Trigonal CuGaSn2O6 from first principles

The starting structure is that of CdSnO3 (R-3), with Cd replaced by equal parts of Cu and Ga in one ordered arrangement.

The geometry is from PBEsol (VASP, 520 eV cutoff) under symmetry constraints. Single-point runs followed with PBE+U (GPAW; U = 5.0 eV on Cu 3d). Values from the machine-learned potential SevenNet-0 follow a separate relaxation.

Computing times, on virtual CPUs of a shared server
Method | k-points | One run
PBEsol (VASP) | 7×7×7 | 2.9 min on 4 CPUs
r2SCAN (VASP) | 7×7×7 | 7.5 min on 16 CPUs
SevenNet-0 | n/a | under 1 s on 1 CPU
One run is the wall time to compute the 10-atom cell from scratch, at fixed geometry with those k-points, plus any analysis of its bands, orbitals and charges, which differs between methods.

The density of states is a broadened average over interpolated bands, and can be 20% or more from the value at the Fermi level itself. The orbitals' densities at the program's own Fermi level add up to more than the PBEsol density of states. Two such values in three are over 10% too low, and some by half.

Property | PBEsol | PBE+U | SevenNet-0
Formation energy (eV/atom) | −1.476 | n/a | −1.408
Volume per atom (Å³) | 11.37 | n/a | 11.82
Bulk modulus (GPa) | n/a | n/a | 143
Density of states at E_F (states/eV per atom) | 0.17 | 0.07 | n/a

It has no band gap in PBEsol, and the states at the Fermi level are mainly Cu d.

At 0 K, SevenNet-0 finds no imaginary vibration in a supercell of 80 atoms.

{"space_group": "R3 (No. 146, hexagonal axes)", "abc_angstrom": [5.326, 5.326, 13.889], "angles": [90, 90, 120], "sites": [["O", "9b", 0.3002, 0.2775, 0.2549], ["O", "9b", 0.3568, 0.0054, 0.0902], ["Cu", "3a", 0, 0, 0.608], ["Ga", "3a", 0, 0, 0.3585], ["Sn", "3a", 0, 0, 0.8504], ["Sn", "3a", 0, 0, 0.1478]]}